Relaxed structures: IrNi7

In IrNi7, one Ir atom in 4 was replaced by Ru or In. All runs used one cell of 32 atoms, in which the atoms and the lattice relaxed.

IrNi7 (Fm-3m), spin-polarized, relaxed in r2SCAN:
{"group": "Fm-3m", "cell": {"a": 7.088}, "sites": [["Ir", "4b", 0, 0, 0.5], ["Ni", "4a", 0, 0, 0], ["Ni", "24d", 0, 0.25, 0.25]]}

IrNi7 (Fm-3m), spin-polarized, relaxed in HISS:
{"group": "Fm-3m", "cell": {"a": 7.211}, "sites": [["Ir", "4b", 0, 0, 0.5], ["Ni", "4a", 0, 0, 0], ["Ni", "24d", 0, 0.25, 0.25]]}

IrNi7 (Fm-3m), spin-polarized, relaxed in HSE06:
{"group": "Fm-3m", "cell": {"a": 7.211}, "sites": [["Ir", "4b", 0, 0, 0.5], ["Ni", "4a", 0, 0, 0], ["Ni", "24d", 0, 0.25, 0.25]]}

Ru substituting for Ir in IrNi7 (Fm-3m), 1 in 4, spin-polarized, relaxed in r2SCAN:
{"group": "Pm-3m", "cell": {"a": 7.087}, "sites": [["Ir", "3d", 0, 0, 0.5], ["Ni", "1a", 0, 0, 0], ["Ni", "3c", 0, 0.5, 0.5], ["Ni", "12i", 0, 0.2504, 0.2504], ["Ni", "12j", 0.2505, 0.2505, 0.5], ["Ru", "1b", 0.5, 0.5, 0.5]]}

Ru substituting for Ir in IrNi7 (Fm-3m), 1 in 4, spin-polarized, relaxed in PBEsol:
{"group": "Pm-3m", "cell": {"a": 7.043}, "sites": [["Ir", "3d", 0, 0, 0.5], ["Ni", "1a", 0, 0, 0], ["Ni", "3c", 0, 0.5, 0.5], ["Ni", "12i", 0, 0.2502, 0.2502], ["Ni", "12j", 0.2509, 0.2509, 0.5], ["Ru", "1b", 0.5, 0.5, 0.5]]}

Ru substituting for Ir in IrNi7 (Fm-3m), 1 in 4, spin-polarized, relaxed in HISS (doubtful):
{"group": "Pm-3m", "cell": {"a": 7.24}, "sites": [["Ir", "3d", 0, 0, 0.5], ["Ni", "1a", 0, 0, 0], ["Ni", "3c", 0, 0.5, 0.5], ["Ni", "12i", 0, 0.2505, 0.2505], ["Ni", "12j", 0.2479, 0.2479, 0.5], ["Ru", "1b", 0.5, 0.5, 0.5]]}

In substituting for Ir in IrNi7 (Fm-3m), 1 in 4, spin-polarized, relaxed in r2SCAN:
{"group": "Pm-3m", "cell": {"a": 7.121}, "sites": [["In", "1b", 0.5, 0.5, 0.5], ["Ir", "3d", 0, 0, 0.5], ["Ni", "1a", 0, 0, 0], ["Ni", "3c", 0, 0.5, 0.5], ["Ni", "12i", 0, 0.2497, 0.2497], ["Ni", "12j", 0.2455, 0.2455, 0.5]]}

In substituting for Ir in IrNi7 (Fm-3m), 1 in 4, spin-polarized, relaxed in PBEsol:
{"group": "Pm-3m", "cell": {"a": 7.081}, "sites": [["In", "1b", 0.5, 0.5, 0.5], ["Ir", "3d", 0, 0, 0.5], ["Ni", "1a", 0, 0, 0], ["Ni", "3c", 0, 0.5, 0.5], ["Ni", "12i", 0, 0.2497, 0.2497], ["Ni", "12j", 0.2456, 0.2456, 0.5]]}

In substituting for Ir in IrNi7 (Fm-3m), 1 in 4, spin-polarized, relaxed in HISS:
{"group": "Pm-3m", "cell": {"a": 7.261}, "sites": [["In", "1b", 0.5, 0.5, 0.5], ["Ir", "3d", 0, 0, 0.5], ["Ni", "1a", 0, 0, 0], ["Ni", "3c", 0, 0.5, 0.5], ["Ni", "12i", 0, 0.2491, 0.2491], ["Ni", "12j", 0.2451, 0.2451, 0.5]]}

In substituting for Ir in IrNi7 (Fm-3m), 1 in 4, spin-polarized, relaxed in HSE06:
{"group": "Pm-3m", "cell": {"a": 7.251}, "sites": [["In", "1b", 0.5, 0.5, 0.5], ["Ir", "3d", 0, 0, 0.5], ["Ni", "1a", 0, 0, 0], ["Ni", "3c", 0, 0.5, 0.5], ["Ni", "12i", 0, 0.2491, 0.2491], ["Ni", "12j", 0.2453, 0.2453, 0.5]]}
